Relaxed structures: Na3CrSiCO7

In Na3CrSiCO7, a fraction x of the Cr atoms was replaced by Fe. Every composition used one cell of 26 atoms with 2 of these sites, and the atoms and the lattice relaxed.

Na3CrSiCO7 (P21/m), spin-polarized, relaxed in PBEsol:
{"group": "P2_1/m", "cell": {"a": 5.182, "b": 6.536, "c": 8.807, "beta": 92.1}, "sites": [["C", "2e", 0.2878, 0.25, 0.0618], ["Cr", "2e", 0.2158, 0.25, 0.3382], ["Na", "2e", 0.2219, 0.75, 0.089], ["Na", "4f", 0.2622, 0.016, 0.7186], ["O", "2e", 0.0599, 0.25, 0.1184], ["O", "2e", 0.1175, 0.75, 0.5766], ["O", "2e", 0.3195, 0.25, 0.9193], ["O", "2e", 0.4093, 0.25, 0.5305], ["O", "2e", 0.4806, 0.25, 0.1606], ["O", "4f", 0.215, 0.5515, 0.3126], ["Si", "2e", 0.2799, 0.75, 0.4221]]}

Na3CrSiCO7 (P21/m), spin-polarized, relaxed in r2SCAN+rVV10:
{"group": "P2_1/m", "cell": {"a": 5.119, "b": 6.514, "c": 8.783, "beta": 91.6}, "sites": [["C", "2e", 0.2855, 0.25, 0.0605], ["Cr", "2e", 0.2149, 0.25, 0.3397], ["Na", "2e", 0.2231, 0.75, 0.0881], ["Na", "4f", 0.2603, 0.015, 0.7227], ["O", "2e", 0.0566, 0.25, 0.1197], ["O", "2e", 0.1257, 0.75, 0.5774], ["O", "2e", 0.3126, 0.25, 0.9174], ["O", "2e", 0.4024, 0.25, 0.5348], ["O", "2e", 0.4833, 0.25, 0.1556], ["O", "4f", 0.2175, 0.5521, 0.3125], ["Si", "2e", 0.2844, 0.75, 0.4209]]}

Na3CrSiCO7 (P21/m), spin-polarized, relaxed in HISS:
{"group": "P2_1/m", "cell": {"a": 5.188, "b": 6.524, "c": 8.752, "beta": 92.16}, "sites": [["C", "2e", 0.2895, 0.25, 0.0616], ["Cr", "2e", 0.214, 0.25, 0.3392], ["Na", "2e", 0.2211, 0.75, 0.0896], ["Na", "4f", 0.263, 0.0168, 0.7193], ["O", "2e", 0.0642, 0.25, 0.1165], ["O", "2e", 0.1193, 0.75, 0.5759], ["O", "2e", 0.3221, 0.25, 0.9202], ["O", "2e", 0.413, 0.25, 0.5307], ["O", "2e", 0.4787, 0.25, 0.1602], ["O", "4f", 0.2149, 0.5521, 0.3151], ["Si", "2e", 0.2801, 0.75, 0.4223]]}

Na6CrFeSi2C2O14 (Pm), spin-polarized, not the ground state, relaxed in PBEsol:
{"group": "Pm", "cell": {"a": 5.184, "b": 6.538, "c": 8.864, "beta": 91.37}, "sites": [["C", "1a", 0.2815, 0, 0.0641], ["C", "1b", 0.7204, 0.5, 0.941], ["Cr", "1a", 0.2126, 0, 0.3404], ["Fe", "1b", 0.7873, 0.5, 0.6453], ["Na", "1a", 0.7751, 0, 0.9106], ["Na", "1b", 0.2305, 0.5, 0.086], ["Na", "2c", 0.2639, 0.2396, 0.7276], ["Na", "2c", 0.743, 0.2616, 0.2733], ["O", "1a", 0.0541, 0, 0.1227], ["O", "1a", 0.3115, 0, 0.9222], ["O", "1a", 0.4011, 0, 0.5319], ["O", "1a", 0.475, 0, 0.1601], ["O", "1a", 0.8762, 0, 0.4238], ["O", "1b", 0.1334, 0.5, 0.5781], ["O", "1b", 0.5207, 0.5, 0.8507], ["O", "1b", 0.5968, 0.5, 0.4588], ["O", "1b", 0.6942, 0.5, 0.0848], ["O", "1b", 0.9467, 0.5, 0.8829], ["O", "2c", 0.2138, 0.3009, 0.3135], ["O", "2c", 0.7734, 0.1994, 0.686], ["Si", "1a", 0.7113, 0, 0.5776], ["Si", "1b", 0.2835, 0.5, 0.4185]]}

Na6CrFeSi2C2O14 (Pm), spin-polarized, not the ground state, relaxed in r2SCAN+rVV10:
{"group": "Pm", "cell": {"a": 5.113, "b": 6.506, "c": 8.845, "beta": 90.87}, "sites": [["C", "1a", 0.2786, 0, 0.0627], ["C", "1b", 0.7249, 0.5, 0.9412], ["Cr", "1a", 0.2117, 0, 0.342], ["Fe", "1b", 0.7872, 0.5, 0.6451], ["Na", "1a", 0.7732, 0, 0.912], ["Na", "1b", 0.2314, 0.5, 0.0862], ["Na", "2c", 0.26, 0.2405, 0.7311], ["Na", "2c", 0.7442, 0.2606, 0.2702], ["O", "1a", 0.0503, 0, 0.1242], ["O", "1a", 0.3033, 0, 0.9202], ["O", "1a", 0.3934, 0, 0.5366], ["O", "1a", 0.4781, 0, 0.1545], ["O", "1a", 0.8677, 0, 0.4233], ["O", "1b", 0.1403, 0.5, 0.5786], ["O", "1b", 0.5211, 0.5, 0.8536], ["O", "1b", 0.6045, 0.5, 0.4551], ["O", "1b", 0.7022, 0.5, 0.0851], ["O", "1b", 0.9525, 0.5, 0.8804], ["O", "2c", 0.2172, 0.3015, 0.3135], ["O", "2c", 0.7709, 0.1993, 0.6863], ["Si", "1a", 0.7065, 0, 0.5792], ["Si", "1b", 0.2884, 0.5, 0.418]]}

Na6CrFeSi2C2O14 (Pm), spin-polarized, not the ground state, relaxed in HISS:
{"group": "Pm", "cell": {"a": 5.193, "b": 6.521, "c": 8.795, "beta": 91.61}, "sites": [["C", "1a", 0.2848, 0, 0.0634], ["C", "1b", 0.7165, 0.5, 0.9405], ["Cr", "1a", 0.2116, 0, 0.3409], ["Fe", "1b", 0.7883, 0.5, 0.6479], ["Na", "1a", 0.777, 0, 0.9102], ["Na", "1b", 0.2274, 0.5, 0.0873], ["Na", "2c", 0.265, 0.2372, 0.7262], ["Na", "2c", 0.7408, 0.2633, 0.2743], ["O", "1a", 0.06, 0, 0.1198], ["O", "1a", 0.3163, 0, 0.9224], ["O", "1a", 0.4073, 0, 0.5316], ["O", "1a", 0.4745, 0, 0.1599], ["O", "1a", 0.8761, 0, 0.4243], ["O", "1b", 0.1309, 0.5, 0.5775], ["O", "1b", 0.5232, 0.5, 0.8475], ["O", "1b", 0.5907, 0.5, 0.4616], ["O", "1b", 0.6867, 0.5, 0.0828], ["O", "1b", 0.9407, 0.5, 0.8848], ["O", "2c", 0.2134, 0.3017, 0.3159], ["O", "2c", 0.7768, 0.1986, 0.6838], ["Si", "1a", 0.7135, 0, 0.5774], ["Si", "1b", 0.2824, 0.5, 0.4199]]}

Na3FeSiCO7 (P21/m), spin-polarized, not the ground state, relaxed in r2SCAN:
{"group": "P2_1/m", "cell": {"a": 5.138, "b": 6.514, "c": 8.936, "beta": 90.19}, "sites": [["C", "2e", 0.2666, 0.25, 0.0611], ["Fe", "2e", 0.2103, 0.25, 0.3579], ["Na", "2e", 0.2363, 0.75, 0.0867], ["Na", "4f", 0.2559, 0.0047, 0.7375], ["O", "2e", 0.0397, 0.25, 0.1221], ["O", "2e", 0.1444, 0.75, 0.5773], ["O", "2e", 0.2902, 0.25, 0.9184], ["O", "2e", 0.3897, 0.25, 0.5456], ["O", "2e", 0.4689, 0.25, 0.1467], ["O", "4f", 0.2283, 0.55, 0.3156], ["Si", "2e", 0.296, 0.75, 0.4183]]}

Na3FeSiCO7 (P21/m), spin-polarized, not the ground state, relaxed in PBEsol:
{"group": "P2_1/m", "cell": {"a": 5.162, "b": 6.525, "c": 8.956, "beta": 90.28}, "sites": [["C", "2e", 0.2646, 0.25, 0.0617], ["Fe", "2e", 0.2118, 0.25, 0.359], ["Na", "2e", 0.2384, 0.75, 0.0873], ["Na", "4f", 0.2551, 0.0041, 0.7375], ["O", "2e", 0.0366, 0.25, 0.1202], ["O", "2e", 0.1413, 0.75, 0.5777], ["O", "2e", 0.2933, 0.25, 0.9192], ["O", "2e", 0.3917, 0.25, 0.5447], ["O", "2e", 0.4641, 0.25, 0.1496], ["O", "4f", 0.2267, 0.5495, 0.3153], ["Si", "2e", 0.2936, 0.75, 0.4185]]}

Na3FeSiCO7 (P21/m), spin-polarized, not the ground state, relaxed in HISS:
{"group": "P2_1/m", "cell": {"a": 5.184, "b": 6.511, "c": 8.86, "beta": 90.84}, "sites": [["C", "2e", 0.2738, 0.25, 0.0618], ["Fe", "2e", 0.2104, 0.25, 0.3552], ["Na", "2e", 0.232, 0.75, 0.0881], ["Na", "4f", 0.2588, 0.0082, 0.734], ["O", "2e", 0.0489, 0.25, 0.118], ["O", "2e", 0.1366, 0.75, 0.5772], ["O", "2e", 0.3049, 0.25, 0.9204], ["O", "2e", 0.4017, 0.25, 0.5405], ["O", "2e", 0.4671, 0.25, 0.1529], ["O", "4f", 0.2223, 0.5508, 0.3172], ["Si", "2e", 0.2896, 0.75, 0.42]]}
